Relaxed structures: MgGaAlSe4

One point defect at a time was put into MgGaAlSe4: Ga-on-Al antisite; Se-on-Mg antisite; Mg interstitial. The perfect cell has 35 atoms. Its lattice was held, and the atoms relaxed.

MgGaAlSe4 (I-4), relaxed in PBEsol:
{"group": "I-4", "cell": {"a": 5.716, "c": 10.718}, "sites": [["Al", "2b", 0, 0, 0.5], ["Ga", "2d", 0, 0.5, 0.75], ["Mg", "2a", 0, 0, 0], ["Se", "8g", 0.2286, 0.2444, 0.3643]]}

A neutral Ga-on-Al antisite in MgGaAlSe4 (I-4), 35-atom cell, relaxed in PBEsol:
{"group": "I-4", "cell": {"a": 12.781, "c": 10.718}, "sites": [["Al", "8g", 0.1002, 0.3002, 0.0002], ["Ga", "2b", 0, 0, 0.5], ["Ga", "2c", 0, 0.5, 0.25], ["Ga", "8g", 0.0993, 0.7999, 0.75], ["Mg", "2a", 0, 0, 0], ["Mg", "8g", 0.0999, 0.2998, 0.5002], ["Se", "8g", 0.0401, 0.6477, 0.8646], ["Se", "8g", 0.0483, 0.1597, 0.1355], ["Se", "8g", 0.0536, 0.1403, 0.6376], ["Se", "8g", 0.0596, 0.6522, 0.3641], ["Se", "8g", 0.2405, 0.2486, 0.8643]]}

A neutral Se-on-Mg antisite in MgGaAlSe4 (I-4), 35-atom cell, relaxed in PBEsol:
35
Lattice="-8.574 2.858 5.3588 -2.858 -8.574 5.3588 2.858 8.574 5.3588" pbc="T T T"
Ga -2.883 -0.05 2.657
Se -1.324 -1.42 3.896
Se -4.454 1.356 3.87
Se -1.386 4.293 3.916
Al -5.751 -0.074 5.279
Mg -2.903 2.794 5.338
Al -0.02 5.707 5.292
Mg -2.859 -2.869 5.381
Al -0.018 -0.037 5.365
Se -8.084 3.405 5.756
Se -4.35 -1.292 6.799
Se -7.096 1.291 6.799
Se -1.447 1.252 6.814
Se -4.319 4.372 6.798
Se 1.34 4.386 6.806
Se -1.41 6.98 6.808
Se -4.416 -6.851 7.006
Ga -5.734 -2.841 8.046
Ga -0.075 2.838 7.986
Ga -5.694 2.844 8.072
Se -9.758 -4.234 9.139
Se -4.231 7.141 9.209
Se -1.604 -1.478 9.278
Se -7.257 -1.415 9.27
Se -4.153 1.428 9.293
Se -7.287 4.216 9.27
Se -1.558 4.225 9.29
Al -8.552 -2.842 10.723
Al -2.909 2.866 10.739
Mg -5.769 5.728 10.696
Mg -5.719 0.004 10.773
Se -10.011 -1.615 12.156
Se -7.241 1.51 12.192
Se -4.305 4.21 12.171
Ga -8.704 0.002 13.43

A neutral Mg interstitial in MgGaAlSe4 (I-4), 35-atom cell, relaxed in PBEsol:
36
Lattice="-8.574 2.858 5.3588 -2.858 -8.574 5.3588 2.858 8.574 5.3588" pbc="T T T"
Ga -2.748 0.017 2.741
Se -4.467 1.396 3.844
Se -1.216 4.233 3.819
Se -1.191 -1.507 3.879
Mg -2.76 2.736 5.21
Al 0.097 5.628 5.23
Mg -2.739 -2.822 5.438
Al -5.627 0.029 5.42
Se -4.374 4.255 6.587
Se -1.282 7.112 6.59
Se -4.21 -7.001 6.812
Se -4.232 -1.279 6.834
Se -7.161 1.221 6.81
Se -1.448 1.186 6.768
Se 1.464 4.467 6.805
Ga 0.079 2.746 7.905
Ga -5.685 -2.891 8.003
Mg -2.829 5.682 8.005
Ga -5.766 2.776 8.101
Se -9.798 -4.367 9.197
Se -7.295 -1.44 9.177
Se -1.575 -1.411 9.199
Se -4.043 1.394 9.203
Se -7.324 4.305 9.237
Se -1.4 4.138 9.421
Se -4.256 7.229 9.421
Al -8.61 -2.833 10.588
Mg -5.752 0.058 10.569
Al -8.543 2.828 10.682
Mg -5.686 11.4 10.684
Al -2.886 2.762 10.78
Mg -5.774 5.615 10.798
Se -7.064 1.61 12.125
Se -9.978 -1.674 12.162
Se -4.281 4.072 12.193
Ga -8.593 0.05 13.264
